Relaxed structures: Sc2Au2Zn3

Biaxial strain was applied to Sc2Au2Zn3 in the (100) plane. Positive strain is tensile. Indices refer to the conventional cell of the ordered crystal (C2/m). The atoms and the rest of the lattice relaxed, so that the only stress is the imposed one.

Sc2Au2Zn3 (C2/m), relaxed in PBEsol (VASP):
{"group": "C2/m", "cell": {"a": 9.342, "b": 4.324, "c": 6.342, "beta": 110.01}, "sites": [["Au", "4i", 0.1521, 0.5, 0.2118], ["Sc", "4i", 0.1462, 0.5, 0.7638], ["Zn", "2a", 0, 0, 0], ["Zn", "4i", 0.1062, 0, 0.4298]]}

Sc2Au2Zn3 (C2/m), -2.4% biaxial strain in the (100) plane, relaxed in r2SCAN (VASP):
{"group": "C2/m", "cell": {"a": 9.721, "b": 4.239, "c": 6.224, "beta": 109.66}, "sites": [["Au", "4i", 0.1521, 0.5, 0.2164], ["Sc", "4i", 0.1472, 0.5, 0.7653], ["Zn", "2a", 0, 0, 0], ["Zn", "4i", 0.105, 0, 0.4337]]}

Sc2Au2Zn3 (C2/m), -2.4% biaxial strain in the (100) plane, relaxed in PBEsol (VASP):
{"group": "C2/m", "cell": {"a": 9.583, "b": 4.22, "c": 6.19, "beta": 109.35}, "sites": [["Au", "4i", 0.1514, 0.5, 0.215], ["Sc", "4i", 0.1471, 0.5, 0.7649], ["Zn", "2a", 0, 0, 0], ["Zn", "4i", 0.1062, 0, 0.4346]]}

Sc2Au2Zn3 (C2/m), -1.2% biaxial strain in the (100) plane, relaxed in r2SCAN (VASP):
{"group": "C2/m", "cell": {"a": 9.609, "b": 4.291, "c": 6.3, "beta": 109.99}, "sites": [["Au", "4i", 0.1514, 0.5, 0.2143], ["Sc", "4i", 0.1474, 0.5, 0.7647], ["Zn", "2a", 0, 0, 0], ["Zn", "4i", 0.1054, 0, 0.4325]]}

Sc2Au2Zn3 (C2/m), -1.2% biaxial strain in the (100) plane, relaxed in PBEsol (VASP):
{"group": "C2/m", "cell": {"a": 9.459, "b": 4.272, "c": 6.266, "beta": 109.67}, "sites": [["Au", "4i", 0.1514, 0.5, 0.2131], ["Sc", "4i", 0.1467, 0.5, 0.7641], ["Zn", "2a", 0, 0, 0], ["Zn", "4i", 0.1064, 0, 0.4323]]}

Sc2Au2Zn3 (C2/m), +1.2% biaxial strain in the (100) plane, relaxed in r2SCAN (VASP):
{"group": "C2/m", "cell": {"a": 9.361, "b": 4.395, "c": 6.453, "beta": 110.51}, "sites": [["Au", "4i", 0.1534, 0.5, 0.2126], ["Sc", "4i", 0.1461, 0.5, 0.7648], ["Zn", "2a", 0, 0, 0], ["Zn", "4i", 0.1048, 0, 0.4268]]}

Sc2Au2Zn3 (C2/m), +1.2% biaxial strain in the (100) plane, relaxed in PBEsol (VASP):
{"group": "C2/m", "cell": {"a": 9.234, "b": 4.376, "c": 6.418, "beta": 110.36}, "sites": [["Au", "4i", 0.1532, 0.5, 0.2108], ["Sc", "4i", 0.1456, 0.5, 0.764], ["Zn", "2a", 0, 0, 0], ["Zn", "4i", 0.1058, 0, 0.427]]}

Sc2Au2Zn3 (C2/m), +2.4% biaxial strain in the (100) plane, relaxed in r2SCAN (VASP):
{"group": "C2/m", "cell": {"a": 9.254, "b": 4.448, "c": 6.53, "beta": 110.83}, "sites": [["Au", "4i", 0.1553, 0.5, 0.2127], ["Sc", "4i", 0.1453, 0.5, 0.7656], ["Zn", "2a", 0, 0, 0], ["Zn", "4i", 0.1037, 0, 0.4233]]}

Sc2Au2Zn3 (C2/m), +2.4% biaxial strain in the (100) plane, relaxed in PBEsol (VASP):
{"group": "C2/m", "cell": {"a": 9.131, "b": 4.428, "c": 6.495, "beta": 110.69}, "sites": [["Au", "4i", 0.1551, 0.5, 0.2104], ["Sc", "4i", 0.1447, 0.5, 0.7646], ["Zn", "2a", 0, 0, 0], ["Zn", "4i", 0.1051, 0, 0.4238]]}

Sc2Au2Zn3 (C2/m), +2.4% biaxial strain in the (100) plane, other dimensions held, relaxed in r2SCAN (VASP):
{"group": "C2/m", "cell": {"a": 9.508, "b": 4.448, "c": 6.53, "beta": 110.7}, "sites": [["Au", "4i", 0.1529, 0.5, 0.2126], ["Sc", "4i", 0.1471, 0.5, 0.7669], ["Zn", "2a", 0, 0, 0], ["Zn", "4i", 0.1054, 0, 0.4281]]}

Sc2Au2Zn3 (C2/m), +2.4% biaxial strain in the (100) plane, other dimensions held, relaxed in PBEsol (VASP):
{"group": "C2/m", "cell": {"a": 9.369, "b": 4.428, "c": 6.495, "beta": 110.45}, "sites": [["Au", "4i", 0.153, 0.5, 0.2114], ["Sc", "4i", 0.1464, 0.5, 0.7663], ["Zn", "2a", 0, 0, 0], ["Zn", "4i", 0.1062, 0, 0.4276]]}
